Relaxed structures: ZnTe

One point defect at a time was put into ZnTe: Te vacancy; O interstitial. The perfect cell has 36 atoms. Its lattice was held, and the atoms relaxed.

A neutral Te vacancy in ZnTe (P63mc), 36-atom cell, relaxed in PBEsol (VASP):
35
Lattice="0 7.4181 7.0483 -6.4243 3.709 -7.0483 -6.4243 -3.709 7.0483" pbc="T T T"
Te -8.594 2.372 -4.429
Te -4.254 2.372 -4.429
Te -6.424 8.672 -1.158
Te -6.424 1.261 -0.866
Te -8.563 4.974 -0.849
Te -4.286 4.974 -0.849
Te -10.858 1.338 -0.748
Te -1.99 1.338 -0.748
Zn -8.611 2.453 -0.033
Zn -4.237 2.453 -0.033
Zn -6.424 6.351 -0.04
Te -6.424 -1.205 2.644
Te -8.557 2.54 2.61
Te -4.292 2.54 2.61
Te -10.808 6.139 2.637
Te -2.04 6.139 2.637
Te -6.424 6.19 2.599
Zn -6.424 1.276 3.523
Zn -8.611 5.033 3.517
Zn -4.238 5.033 3.517
Zn -6.424 8.637 3.568
Zn -10.282 0.969 3.682
Zn -2.566 0.969 3.682
Te -6.424 1.333 6.139
Te -8.594 5.033 6.145
Te -4.254 5.033 6.145
Zn -10.808 6.202 6.983
Zn -2.041 6.202 6.983
Zn -8.565 2.574 7.06
Zn -4.283 2.574 7.06
Zn -6.424 6.196 7.055
Zn -6.424 -0.954 7.621
Zn -6.424 0.541 9.606
Zn -8.478 4.895 10.683
Zn -4.37 4.895 10.683

A neutral O interstitial in ZnTe (P63mc), 36-atom cell, relaxed in PBEsol (VASP):
37
Lattice="0 7.4181 7.0483 -6.4243 3.709 -7.0483 -6.4243 -3.709 7.0483" pbc="T T T"
Te -8.584 2.468 -4.392
Te -4.349 2.463 -4.372
Te -6.469 6.205 -4.404
Te -6.495 1.129 -0.882
Te -2.184 1.267 -0.889
Te -10.896 1.434 -0.891
Te -8.572 4.902 -0.872
Te -4.343 4.897 -0.898
Te -6.393 8.643 -0.878
Zn -8.635 2.392 -0.046
Zn -4.381 2.411 -0.016
Zn -6.447 6.172 -0.008
Te -6.434 -1.274 2.626
Te -8.586 2.357 2.572
Te -4.305 2.451 2.625
Te -6.38 6.17 2.607
Te -10.642 6.148 2.716
Te -2.139 6.179 2.681
Zn -8.47 4.816 3.387
Zn -10.757 1.231 3.519
Zn -6.43 1.2 3.519
Zn -2.166 1.232 3.547
Zn -4.27 4.912 3.54
Zn -6.468 8.621 3.552
Te -8.175 4.741 5.998
Te -6.476 1.395 6.156
Te -4.106 4.896 6.168
O -9.251 6.326 6.271
Zn -6.566 -1.061 7.065
Zn -8.709 2.431 7.135
Zn -4.248 2.448 7.128
Zn -6.204 6.102 7.07
Zn -2.05 6.221 7.077
Zn -10.922 6.416 7.136
Zn -6.4 1.243 10.599
Zn -4.3 4.932 10.612
Zn -8.603 4.961 10.569
